Relaxed structures: Ca4MgIn3

In Ca4MgIn3, one In atom in 12 (14-fold site) was replaced by Si, Ga or Sn. All runs used one cell of 32 atoms, in which the atoms and the lattice relaxed.

Ca4MgIn3 (R-3m), relaxed in r2SCAN+D3(BJ):
{"group": "R-3m", "cell": {"a": 5.411, "c": 26.545}, "sites": [["Ca", "6c", 0, 0, 0.1273], ["Ca", "6c", 0, 0, 0.3776], ["In", "3b", 0, 0, 0.5], ["In", "6c", 0, 0, 0.2541], ["Mg", "3a", 0, 0, 0]]}

Ca4MgIn3 (R-3m), relaxed in HSEsol:
{"group": "R-3m", "cell": {"a": 5.417, "c": 26.563}, "sites": [["Ca", "6c", 0, 0, 0.1271], ["Ca", "6c", 0, 0, 0.3773], ["In", "3b", 0, 0, 0.5], ["In", "6c", 0, 0, 0.2535], ["Mg", "3a", 0, 0, 0]]}

Si substituting for In (14-fold site) in Ca4MgIn3 (R-3m), 1 in 12, relaxed in r2SCAN:
{"group": "R3m", "cell": {"a": 10.847, "c": 26.637}, "sites": [["Ca", "3a", 0, 0, 0.1248], ["Ca", "3a", 0, 0, 0.3683], ["Ca", "3a", 0, 0, 0.6241], ["Ca", "3a", 0, 0, 0.8775], ["Ca", "9b", 0.0022, 0.5011, 0.1237], ["Ca", "9b", 0.0095, 0.5048, 0.8795], ["Ca", "9b", 0.17, 0.3401, 0.7058], ["Ca", "9b", 0.1721, 0.3442, 0.9597], ["In", "3a", 0, 0, 0.7503], ["In", "3a", 0, 0, 0.9983], ["In", "9b", 0.1672, 0.3344, 0.5793], ["In", "9b", 0.1676, 0.3352, 0.088], ["In", "9b", 0.1724, 0.3448, 0.3366], ["Mg", "3a", 0, 0, 0.4987], ["Mg", "9b", 0.0026, 0.5013, 0.4991], ["Si", "3a", 0, 0, 0.2429]]}

Si substituting for In (14-fold site) in Ca4MgIn3 (R-3m), 1 in 12, relaxed in PBEsol:
{"group": "R3m", "cell": {"a": 10.723, "c": 26.327}, "sites": [["Ca", "3a", 0, 0, 0.1241], ["Ca", "3a", 0, 0, 0.3681], ["Ca", "3a", 0, 0, 0.6235], ["Ca", "3a", 0, 0, 0.8763], ["Ca", "9b", 0.001, 0.5005, 0.1242], ["Ca", "9b", 0.0085, 0.5043, 0.8794], ["Ca", "9b", 0.1703, 0.3407, 0.7062], ["Ca", "9b", 0.1724, 0.3448, 0.9597], ["In", "3a", 0, 0, 0.749], ["In", "3a", 0, 0, 0.997], ["In", "9b", 0.1679, 0.3358, 0.5804], ["In", "9b", 0.1682, 0.3365, 0.0876], ["In", "9b", 0.1726, 0.3452, 0.3367], ["Mg", "3a", 0, 0, 0.4976], ["Mg", "9b", 0.0003, 0.5002, 0.4996], ["Si", "3a", 0, 0, 0.2429]]}

Si substituting for In (14-fold site) in Ca4MgIn3 (R-3m), 1 in 12, relaxed in r2SCAN+D3(BJ):
{"group": "R3m", "cell": {"a": 10.757, "c": 26.436}, "sites": [["Ca", "3a", 0, 0, 0.1234], ["Ca", "3a", 0, 0, 0.3679], ["Ca", "3a", 0, 0, 0.6231], ["Ca", "3a", 0, 0, 0.8756], ["Ca", "9b", 0.0005, 0.5002, 0.1243], ["Ca", "9b", 0.0078, 0.5039, 0.8798], ["Ca", "9b", 0.1709, 0.3417, 0.7062], ["Ca", "9b", 0.1726, 0.3452, 0.9599], ["In", "3a", 0, 0, 0.7486], ["In", "3a", 0, 0, 0.9959], ["In", "9b", 0.1684, 0.3369, 0.5801], ["In", "9b", 0.1687, 0.3374, 0.0885], ["In", "9b", 0.1731, 0.3462, 0.337], ["Mg", "3a", 0, 0, 0.4968], ["Mg", "9b", 0.1672, 0.3344, 0.8331], ["Si", "3a", 0, 0, 0.2417]]}

Si substituting for In (14-fold site) in Ca4MgIn3 (R-3m), 1 in 12, relaxed in HSE06:
{"group": "R3m", "cell": {"a": 10.896, "c": 26.769}, "sites": [["Ca", "3a", 0, 0, 0.1239], ["Ca", "3a", 0, 0, 0.3774], ["Ca", "3a", 0, 0, 0.6318], ["Ca", "3a", 0, 0, 0.8755], ["Ca", "9b", 0.0084, 0.5042, 0.6269], ["Ca", "9b", 0.0118, 0.5059, 0.3738], ["Ca", "9b", 0.1674, 0.3349, 0.2087], ["Ca", "9b", 0.171, 0.342, 0.454], ["In", "3a", 0, 0, 0.0031], ["In", "3a", 0, 0, 0.2521], ["In", "9b", 0.0029, 0.5014, 0.753], ["In", "9b", 0.0032, 0.5016, 0.2458], ["In", "9b", 0.0136, 0.5068, 0.996], ["Mg", "3a", 0, 0, 0.5026], ["Mg", "9b", 0.167, 0.334, 0.8337], ["Si", "3a", 0, 0, 0.7575]]}

Si substituting for In (14-fold site) in Ca4MgIn3 (R-3m), 1 in 12, relaxed in HSEsol:
{"group": "R3m", "cell": {"a": 10.758, "c": 26.47}, "sites": [["Ca", "3a", 0, 0, 0.1259], ["Ca", "3a", 0, 0, 0.3782], ["Ca", "3a", 0, 0, 0.6323], ["Ca", "3a", 0, 0, 0.8776], ["Ca", "9b", 0.0006, 0.5003, 0.875], ["Ca", "9b", 0.0103, 0.5051, 0.6267], ["Ca", "9b", 0.0127, 0.5064, 0.3732], ["Ca", "9b", 0.1699, 0.3398, 0.4534], ["In", "3a", 0, 0, 0.0061], ["In", "3a", 0, 0, 0.254], ["In", "9b", 0.0058, 0.5029, 0.2449], ["In", "9b", 0.0059, 0.5029, 0.7522], ["In", "9b", 0.0153, 0.5076, 0.9955], ["Mg", "3a", 0, 0, 0.5049], ["Mg", "9b", 0.0041, 0.502, 0.4996], ["Si", "3a", 0, 0, 0.7591]]}

Ga substituting for In (14-fold site) in Ca4MgIn3 (R-3m), 1 in 12, relaxed in r2SCAN:
{"group": "R3m", "cell": {"a": 10.866, "c": 26.715}, "sites": [["Ca", "3a", 0, 0, 0.117], ["Ca", "3a", 0, 0, 0.3709], ["Ca", "3a", 0, 0, 0.628], ["Ca", "3a", 0, 0, 0.8709], ["Ca", "9b", 0.0016, 0.5008, 0.3741], ["Ca", "9b", 0.1683, 0.3365, 0.9617], ["Ca", "9b", 0.1697, 0.3394, 0.2124], ["Ca", "9b", 0.172, 0.344, 0.4562], ["Ga", "3a", 0, 0, 0.7496], ["In", "3a", 0, 0, 0.2406], ["In", "3a", 0, 0, 0.9931], ["In", "9b", 0.1681, 0.3361, 0.3348], ["In", "9b", 0.1702, 0.3404, 0.0894], ["In", "9b", 0.1706, 0.3412, 0.581], ["Mg", "3a", 0, 0, 0.4945], ["Mg", "9b", 0.1731, 0.3461, 0.8356]]}

Ga substituting for In (14-fold site) in Ca4MgIn3 (R-3m), 1 in 12, relaxed in PBEsol:
{"group": "R3m", "cell": {"a": 10.757, "c": 26.373}, "sites": [["Ca", "3a", 0, 0, 0.1203], ["Ca", "3a", 0, 0, 0.3724], ["Ca", "3a", 0, 0, 0.6287], ["Ca", "3a", 0, 0, 0.8735], ["Ca", "9b", 0.0038, 0.5019, 0.3739], ["Ca", "9b", 0.1668, 0.3336, 0.961], ["Ca", "9b", 0.1682, 0.3363, 0.2111], ["Ca", "9b", 0.1708, 0.3417, 0.4556], ["Ga", "3a", 0, 0, 0.7521], ["In", "3a", 0, 0, 0.2447], ["In", "3a", 0, 0, 0.9974], ["In", "9b", 0.0005, 0.5002, 0.0001], ["In", "9b", 0.1681, 0.3361, 0.5806], ["In", "9b", 0.1682, 0.3364, 0.0875], ["Mg", "3a", 0, 0, 0.4978], ["Mg", "9b", 0.1696, 0.3392, 0.8345]]}

Ga substituting for In (14-fold site) in Ca4MgIn3 (R-3m), 1 in 12, relaxed in r2SCAN+D3(BJ):
{"group": "R3m", "cell": {"a": 10.775, "c": 26.515}, "sites": [["Ca", "3a", 0, 0, 0.1163], ["Ca", "3a", 0, 0, 0.3705], ["Ca", "3a", 0, 0, 0.6273], ["Ca", "3a", 0, 0, 0.8698], ["Ca", "9b", 0.0007, 0.5004, 0.3744], ["Ca", "9b", 0.1688, 0.3376, 0.9618], ["Ca", "9b", 0.1702, 0.3404, 0.2126], ["Ca", "9b", 0.1724, 0.3448, 0.4566], ["Ga", "3a", 0, 0, 0.7485], ["In", "3a", 0, 0, 0.2398], ["In", "3a", 0, 0, 0.9919], ["In", "9b", 0.1686, 0.3372, 0.3352], ["In", "9b", 0.1708, 0.3415, 0.0896], ["In", "9b", 0.1714, 0.3429, 0.5814], ["Mg", "3a", 0, 0, 0.4935], ["Mg", "9b", 0.174, 0.3479, 0.8359]]}

Ga substituting for In (14-fold site) in Ca4MgIn3 (R-3m), 1 in 12, relaxed in HSE06:
{"group": "R3m", "cell": {"a": 10.922, "c": 26.856}, "sites": [["Ca", "3a", 0, 0, 0.1294], ["Ca", "3a", 0, 0, 0.3729], ["Ca", "3a", 0, 0, 0.6289], ["Ca", "3a", 0, 0, 0.8824], ["Ca", "9b", 0.004, 0.502, 0.372], ["Ca", "9b", 0.006, 0.503, 0.1214], ["Ca", "9b", 0.0099, 0.5049, 0.8766], ["Ca", "9b", 0.1669, 0.3338, 0.9588], ["Ga", "3a", 0, 0, 0.2516], ["In", "3a", 0, 0, 0.0073], ["In", "3a", 0, 0, 0.7591], ["In", "9b", 0.0039, 0.5019, 0.9983], ["In", "9b", 0.0074, 0.5037, 0.2446], ["In", "9b", 0.0084, 0.5042, 0.7516], ["Mg", "3a", 0, 0, 0.5058], ["Mg", "9b", 0.0127, 0.5064, 0.4976]]}

Ga substituting for In (14-fold site) in Ca4MgIn3 (R-3m), 1 in 12, relaxed in HSEsol:
{"group": "R3m", "cell": {"a": 10.785, "c": 26.554}, "sites": [["Ca", "3a", 0, 0, 0.1305], ["Ca", "3a", 0, 0, 0.3734], ["Ca", "3a", 0, 0, 0.6297], ["Ca", "3a", 0, 0, 0.8838], ["Ca", "9b", 0.0007, 0.5004, 0.6255], ["Ca", "9b", 0.0053, 0.5026, 0.3716], ["Ca", "9b", 0.0071, 0.5036, 0.1208], ["Ca", "9b", 0.0106, 0.5053, 0.8763], ["Ga", "3a", 0, 0, 0.253], ["In", "3a", 0, 0, 0.0091], ["In", "3a", 0, 0, 0.7603], ["In", "9b", 0.0055, 0.5027, 0.9977], ["In", "9b", 0.0091, 0.5045, 0.2441], ["In", "9b", 0.0108, 0.5054, 0.7512], ["Mg", "3a", 0, 0, 0.5072], ["Mg", "9b", 0.0154, 0.5077, 0.4972]]}

Sn substituting for In (14-fold site) in Ca4MgIn3 (R-3m), 1 in 12, relaxed in r2SCAN:
{"group": "R3m", "cell": {"a": 10.886, "c": 26.787}, "sites": [["Ca", "3a", 0, 0, 0.1263], ["Ca", "3a", 0, 0, 0.3765], ["Ca", "3a", 0, 0, 0.63], ["Ca", "3a", 0, 0, 0.8819], ["Ca", "9b", 0.0026, 0.5013, 0.8758], ["Ca", "9b", 0.0041, 0.502, 0.1206], ["Ca", "9b", 0.0056, 0.5028, 0.3719], ["Ca", "9b", 0.0071, 0.5036, 0.6268], ["In", "3a", 0, 0, 0.0062], ["In", "3a", 0, 0, 0.2527], ["In", "9b", 0.0057, 0.5029, 0.2441], ["In", "9b", 0.0066, 0.5033, 0.7528], ["In", "9b", 0.0114, 0.5057, 0.9965], ["Mg", "3a", 0, 0, 0.5051], ["Mg", "9b", 0.0082, 0.5041, 0.4989], ["Sn", "3a", 0, 0, 0.7592]]}

Sn substituting for In (14-fold site) in Ca4MgIn3 (R-3m), 1 in 12, relaxed in PBEsol:
{"group": "R3m", "cell": {"a": 10.766, "c": 26.461}, "sites": [["Ca", "3a", 0, 0, 0.1186], ["Ca", "3a", 0, 0, 0.3701], ["Ca", "3a", 0, 0, 0.6235], ["Ca", "3a", 0, 0, 0.8738], ["Ca", "9b", 0.1679, 0.3357, 0.4577], ["Ca", "9b", 0.1686, 0.3372, 0.2123], ["Ca", "9b", 0.1693, 0.3387, 0.9613], ["Ca", "9b", 0.17, 0.34, 0.7067], ["In", "3a", 0, 0, 0.7474], ["In", "3a", 0, 0, 0.9944], ["In", "9b", 0.1693, 0.3386, 0.0884], ["In", "9b", 0.1696, 0.3393, 0.5811], ["In", "9b", 0.1721, 0.3443, 0.3366], ["Mg", "3a", 0, 0, 0.4953], ["Mg", "9b", 0.1703, 0.3406, 0.8344], ["Sn", "3a", 0, 0, 0.2416]]}

Sn substituting for In (14-fold site) in Ca4MgIn3 (R-3m), 1 in 12, relaxed in r2SCAN+D3(BJ):
{"group": "R3m", "cell": {"a": 10.793, "c": 26.583}, "sites": [["Ca", "3a", 0, 0, 0.1172], ["Ca", "3a", 0, 0, 0.3696], ["Ca", "3a", 0, 0, 0.6228], ["Ca", "3a", 0, 0, 0.8726], ["Ca", "9b", 0.1684, 0.3368, 0.458], ["Ca", "9b", 0.1693, 0.3386, 0.2128], ["Ca", "9b", 0.1699, 0.3398, 0.9616], ["Ca", "9b", 0.1707, 0.3414, 0.7068], ["In", "3a", 0, 0, 0.7463], ["In", "3a", 0, 0, 0.9925], ["In", "9b", 0.1701, 0.3401, 0.0895], ["In", "9b", 0.1707, 0.3414, 0.581], ["In", "9b", 0.1729, 0.3458, 0.3372], ["Mg", "3a", 0, 0, 0.4939], ["Mg", "9b", 0.1718, 0.3437, 0.8348], ["Sn", "3a", 0, 0, 0.24]]}

Sn substituting for In (14-fold site) in Ca4MgIn3 (R-3m), 1 in 12, relaxed in HSE06:
{"group": "R3m", "cell": {"a": 10.938, "c": 26.91}, "sites": [["Ca", "3a", 0, 0, 0.1269], ["Ca", "3a", 0, 0, 0.3773], ["Ca", "3a", 0, 0, 0.6299], ["Ca", "3a", 0, 0, 0.8814], ["Ca", "9b", 0.0024, 0.5012, 0.8752], ["Ca", "9b", 0.0039, 0.5019, 0.1211], ["Ca", "9b", 0.0062, 0.5031, 0.3723], ["Ca", "9b", 0.0078, 0.5039, 0.6263], ["In", "3a", 0, 0, 0.0066], ["In", "3a", 0, 0, 0.2538], ["In", "9b", 0.006, 0.503, 0.2448], ["In", "9b", 0.007, 0.5035, 0.7521], ["In", "9b", 0.0127, 0.5064, 0.9961], ["Mg", "3a", 0, 0, 0.5054], ["Mg", "9b", 0.0083, 0.5042, 0.4988], ["Sn", "3a", 0, 0, 0.7589]]}

Sn substituting for In (14-fold site) in Ca4MgIn3 (R-3m), 1 in 12, relaxed in HSEsol:
{"group": "R3m", "cell": {"a": 10.802, "c": 26.601}, "sites": [["Ca", "3a", 0, 0, 0.1174], ["Ca", "3a", 0, 0, 0.3696], ["Ca", "3a", 0, 0, 0.6224], ["Ca", "3a", 0, 0, 0.8723], ["Ca", "9b", 0.1683, 0.3366, 0.4583], ["Ca", "9b", 0.1692, 0.3384, 0.2127], ["Ca", "9b", 0.1701, 0.3402, 0.9615], ["Ca", "9b", 0.171, 0.342, 0.707], ["In", "3a", 0, 0, 0.7453], ["In", "3a", 0, 0, 0.992], ["In", "9b", 0.1702, 0.3405, 0.0889], ["In", "9b", 0.171, 0.3419, 0.5816], ["In", "9b", 0.1734, 0.3468, 0.3375], ["Mg", "3a", 0, 0, 0.4935], ["Mg", "9b", 0.1719, 0.3439, 0.8349], ["Sn", "3a", 0, 0, 0.2404]]}
